Relaxed structures: Mn2Al5

Films of Mn2Al5 with (100) faces were cut to different thicknesses. Each has the bulk's composition, and bare surfaces. The in-plane lattice was held at the bulk's, and all atoms relaxed.

The (100) surface of Mn2Al5 (P4/mbm), 4.4 Å film, spin-polarized, relaxed in PBE (GPAW):
7
Lattice="8.7873 0 0 0 2.6966 0 0 0 16.6255" pbc="T T F"
Al 0.62 0 6.173
Mn 2.647 1.348 7.018
Al 7.348 0 7.833
Al 4.394 0 8.313
Al 1.439 0 8.793
Mn 6.141 1.348 9.608
Al 8.167 0 10.452

The (100) surface of Mn2Al5 (P4/mbm), 8.8 Å film, spin-polarized, relaxed in PBE (GPAW):
14
Lattice="8.7873 0 0 0 2.6966 0 0 0 21.02" pbc="T T F"
Al 0.532 0 6.354
Mn 2.619 1.348 6.914
Al 4.546 0 7.937
Al 7.281 0 7.985
Al 1.615 0 8.901
Mn 5.97 1.348 9.792
Al 3.799 0 10.55
Al 8.193 0 10.47
Mn 1.576 1.348 11.228
Al 6.009 0 12.119
Al 2.887 0 13.035
Al 0.153 0 13.083
Mn 7.013 1.348 14.106
Al 4.925 0 14.666

The (100) surface of Mn2Al5 (P4/mbm), 13.2 Å film, spin-polarized, relaxed in PBE (GPAW):
21
Lattice="8.7873 0 0 0 2.6966 0 0 0 25.4146" pbc="T T F"
Al 0.488 0 6.401
Mn 2.589 1.348 6.856
Al 7.106 0 7.834
Al 4.441 0 8.009
Al 1.718 0 8.889
Mn 5.922 1.348 9.808
Al 8.175 0 10.207
Al 3.814 0 10.742
Mn 1.576 1.348 11.151
Al 6.138 0 12.163
Al 0 0 12.707
Al 2.649 0 13.251
Mn 7.211 1.348 14.263
Al 4.974 0 14.673
Al 0.612 0 15.208
Mn 2.866 1.348 15.607
Al 7.07 0 16.526
Al 4.346 0 17.406
Al 1.682 0 17.58
Mn 6.198 1.348 18.558
Al 8.3 0 19.013
